Magnetic moments of ErCo2Pb7 (I4/mmm)

The starting structure is that of CePt2In7 (I4/mmm), with Ce replaced by Er, Pt replaced by Co, and In replaced by Pb.

VASP relaxed the atoms and the lattice in PBE, with PBE PAW potentials (Co, Er_3, Pb_d), a 520 eV cutoff, Gaussian smearing of 0.1 eV and 6×6×1 k-points along the computed cell's own vectors. The spins are collinear and spin–orbit coupling is left out, so no moment has an orbital part. An atom's moment is the part within a sphere round it, so the atoms' moments needn't add up to the cell's. In a test, a search of spin orders like the one below ended with antiparallel spins for three in four known antiferromagnets, and with parallel ones for seven in eight ferromagnets.

Computing times, on virtual CPUs of a shared Intel Xeon server
Method | k-points | Work | Runs | Total CPU time
PBE (VASP) | 6×6×1 | 1 cell of 20 atoms, relaxed | 11 | 19 h
A total includes any relaxation, mostly from another method's geometry, and further runs for band edges, spin states, other properties or references, whose cells and meshes can differ.

A machine-learned potential finds that the relaxed structure, once disturbed, distorts and gains about 36 meV per atom or more. The 4f electrons of Er are frozen in the core, as in Er³⁺, so no computed moment includes theirs. By Hund's rules the free ion has 9 μB, from spin and orbit together, and a crystal's field can lower that. The PBE formation energy is against the pure elements, each relaxed by the same method, and has no fitted corrections. In a test on known compounds, such values lay typically 0.05 eV per atom from measured enthalpies, and over 0.18 in one case of ten.

Property | Method and value
Net spin moment of the 20-atom cell, without the 4f electrons of Er | PBE gives 0.00 μB
Formation energy | PBE gives 0.134 eV/atom
Volume | PBE gives 25.63 Å³ per atom

In PBE the state given has antiparallel spins that cancel, and no gap or one of under 0.1 eV. Its spins started with sizes of 2.5 μB on Co. The cell was doubled to hold this order. The crystal was first relaxed from a start with parallel spins, and two other patterns of signs were then tried at that geometry. The lower lay 1 meV per atom of Co below the first state, so it was relaxed in its turn and is the one given. The first had parallel spins, with a net moment of 1.24 μB for this cell. So small a difference leaves the true order open. The relaxation kept the symmetry of the atoms and their starting spins. Any distortions of under 0.02 Å were then averaged out.

As the formation energy is positive, the crystal is unstable against its elements in this method.

The crystal is tetragonal (I4/mmm). Its 20-atom cell in extended XYZ format, in Å:
20
Lattice="0 -4.7262 0 -4.7262 0 0 0 0 -22.9467" pbc="T T T"
Co 0 0 -7.545
Co -2.363 -2.363 -3.928
Co -2.363 -2.363 -19.018
Co 0 0 -15.402
Er -2.363 -2.363 0
Er 0 0 -11.473
Pb 0 0 0
Pb -2.363 0 -5.737
Pb 0 -2.363 -5.737
Pb -2.363 0 -2.519
Pb 0 -2.363 -2.519
Pb 0 -2.363 -8.954
Pb -2.363 0 -8.954
Pb -2.363 -2.363 -11.473
Pb 0 -2.363 -17.21
Pb -2.363 0 -17.21
Pb 0 -2.363 -13.992
Pb -2.363 0 -13.992
Pb -2.363 0 -20.428
Pb 0 -2.363 -20.428

Spin moments in μB, without the 4f electrons of Er, in the same order of atoms:
PBE: 0.50 0.50 −0.50 −0.50 0.00 0.00 0.00 0.00 0.00 0.00 0.00 0.00 0.00 0.00 0.00 0.00 0.00 0.00 0.00 0.00